Relaxed structures: La2O3

In strained La2O3, one O atom in 18 (6-fold site) was replaced by N or F. All runs used one cell of 30 atoms, in which the atoms and the lattice normal to the strained plane relaxed.

La2O3 (C2/m), under -1% of biaxial strain in the (11-20) plane, relaxed in PBEsol (VASP):
{"group": "C2/m", "cell": {"a": 6.695, "b": 3.945, "c": 5.976, "beta": 90.0}, "sites": [["La", "4i", 0.1689, 0.5, 0.7556], ["O", "2a", 0, 0, 0], ["O", "4i", 0.1677, 0.5, 0.3529]]}

N substituting for O (6-fold site) in La2O3 (C2/m), under -1% of biaxial strain in the (11-20) plane, 1 in 18, spin-polarized, relaxed in PBEsol (VASP):
{"group": "C2/m", "cell": {"a": 6.695, "b": 11.894, "c": 11.951, "beta": 90.0}, "sites": [["La", "4i", 0.1633, 0, 0.1233], ["La", "4i", 0.1728, 0, 0.6224], ["La", "8j", 0.1657, 0.3305, 0.1232], ["La", "8j", 0.172, 0.3336, 0.6211], ["N", "2b", 0, 0.5, 0], ["O", "2d", 0, 0.5, 0.5], ["O", "4g", 0, 0.1684, 0], ["O", "4h", 0, 0.1662, 0.5], ["O", "4i", 0.1636, 0, 0.3241], ["O", "4i", 0.1769, 0, 0.8254], ["O", "8j", 0.166, 0.333, 0.325], ["O", "8j", 0.1713, 0.3338, 0.8212]]}

F substituting for O (6-fold site) in La2O3 (C2/m), under -1% of biaxial strain in the (11-20) plane, 1 in 18, spin-polarized, relaxed in PBEsol (VASP):
{"group": "C2/m", "cell": {"a": 6.695, "b": 11.921, "c": 11.951, "beta": 90.0}, "sites": [["F", "2b", 0, 0.5, 0], ["La", "4i", 0.1555, 0, 0.125], ["La", "4i", 0.1712, 0, 0.6227], ["La", "8j", 0.1705, 0.3337, 0.6223], ["La", "8j", 0.1758, 0.3266, 0.1251], ["O", "2d", 0, 0.5, 0.5], ["O", "4g", 0, 0.1667, 0], ["O", "4h", 0, 0.1662, 0.5], ["O", "4i", 0.1666, 0, 0.3232], ["O", "4i", 0.1812, 0, 0.8275], ["O", "8j", 0.1626, 0.3393, 0.8271], ["O", "8j", 0.1679, 0.3327, 0.3237]]}
